Relaxed structures: AgCd2AlO4

In AgCd2AlO4, a fraction x of the Cd atoms was replaced by Mn. Every composition used one cell of 8 atoms with 2 of these sites, and the atoms and the lattice relaxed.

AgCd2AlO4 (I-42m), relaxed in PBEsol+U (VASP):
{"group": "I-42m", "cell": {"a": 5.061, "c": 8.919}, "sites": [["Ag", "2a", 0, 0, 0], ["Al", "2b", 0, 0, 0.5], ["Cd", "4d", 0, 0.5, 0.25], ["O", "8i", 0.204, 0.204, 0.6133]]}

AgCd2AlO4 (I-42m), relaxed in mBEEF (VASP):
{"group": "I-42m", "cell": {"a": 5.126, "c": 8.955}, "sites": [["Ag", "2a", 0, 0, 0], ["Al", "2b", 0, 0, 0.5], ["Cd", "4d", 0, 0.5, 0.25], ["O", "8i", 0.1988, 0.1988, 0.6143]]}

AgCd2AlO4 (I-42m), relaxed in LDA (CP2K):
{"group": "I-42m", "cell": {"a": 5.012, "c": 8.807}, "sites": [["Ag", "2a", 0, 0, 0], ["Al", "2b", 0, 0, 0.5], ["Cd", "4d", 0, 0.5, 0.25], ["O", "8i", 0.2047, 0.2047, 0.6123]]}

AgMnCdAlO4 (I-4), spin-polarized, relaxed in PBEsol (our DFT code):
{"group": "I-4", "cell": {"a": 4.965, "c": 8.665}, "sites": [["Ag", "2a", 0, 0, 0], ["Al", "2b", 0, 0, 0.5], ["Cd", "2c", 0, 0.5, 0.25], ["Mn", "2d", 0, 0.5, 0.75], ["O", "8g", 0.1864, 0.2194, 0.6216]]}

AgMnCdAlO4 (I-4), spin-polarized, relaxed in PBEsol+U (VASP):
{"group": "I-4", "cell": {"a": 4.985, "c": 8.768}, "sites": [["Ag", "2a", 0, 0, 0], ["Al", "2b", 0, 0, 0.5], ["Cd", "2c", 0, 0.5, 0.25], ["Mn", "2d", 0, 0.5, 0.75], ["O", "8g", 0.1915, 0.2155, 0.6188]]}

AgMnCdAlO4 (I-4), spin-polarized, relaxed in mBEEF (VASP):
{"group": "I-4", "cell": {"a": 5.02, "c": 8.78}, "sites": [["Ag", "2a", 0, 0, 0], ["Al", "2b", 0, 0, 0.5], ["Cd", "2c", 0, 0.5, 0.25], ["Mn", "2d", 0, 0.5, 0.75], ["O", "8g", 0.1841, 0.2138, 0.6203]]}

AgMnCdAlO4 (I-4), spin-polarized, relaxed in HSE06 (our DFT code):
{"group": "I-4", "cell": {"a": 5.018, "c": 8.688}, "sites": [["Ag", "2a", 0, 0, 0], ["Al", "2b", 0, 0, 0.5], ["Cd", "2c", 0, 0.5, 0.25], ["Mn", "2d", 0, 0.5, 0.75], ["O", "8g", 0.1881, 0.2126, 0.6205]]}

AgMnCdAlO4 (I-4), spin-polarized, relaxed in LDA (CP2K):
{"group": "I-4", "cell": {"a": 4.919, "c": 8.576}, "sites": [["Ag", "2a", 0, 0, 0], ["Al", "2b", 0, 0, 0.5], ["Cd", "2c", 0, 0.5, 0.25], ["Mn", "2d", 0, 0.5, 0.75], ["O", "8g", 0.185, 0.2214, 0.6208]]}

AgMn2AlO4 (I-42m), spin-polarized, not the ground state, relaxed in PBEsol (our DFT code):
{"group": "I-42m", "cell": {"a": 4.875, "c": 8.526}, "sites": [["Ag", "2a", 0, 0, 0], ["Al", "2b", 0, 0, 0.5], ["Mn", "4d", 0, 0.5, 0.25], ["O", "8i", 0.2037, 0.2037, 0.6274]]}

AgMn2AlO4 (I-42m), spin-polarized, not the ground state, relaxed in mBEEF (VASP):
{"group": "I-42m", "cell": {"a": 4.943, "c": 8.585}, "sites": [["Ag", "2a", 0, 0, 0], ["Al", "2b", 0, 0, 0.5], ["Mn", "4d", 0, 0.5, 0.25], ["O", "8i", 0.1997, 0.1997, 0.6263]]}

AgMn2AlO4 (I-42m), spin-polarized, not the ground state, relaxed in HSE06 (our DFT code):
{"group": "I-42m", "cell": {"a": 4.944, "c": 8.523}, "sites": [["Ag", "2a", 0, 0, 0], ["Al", "2b", 0, 0, 0.5], ["Mn", "4d", 0, 0.5, 0.25], ["O", "8i", 0.2011, 0.2011, 0.6257]]}
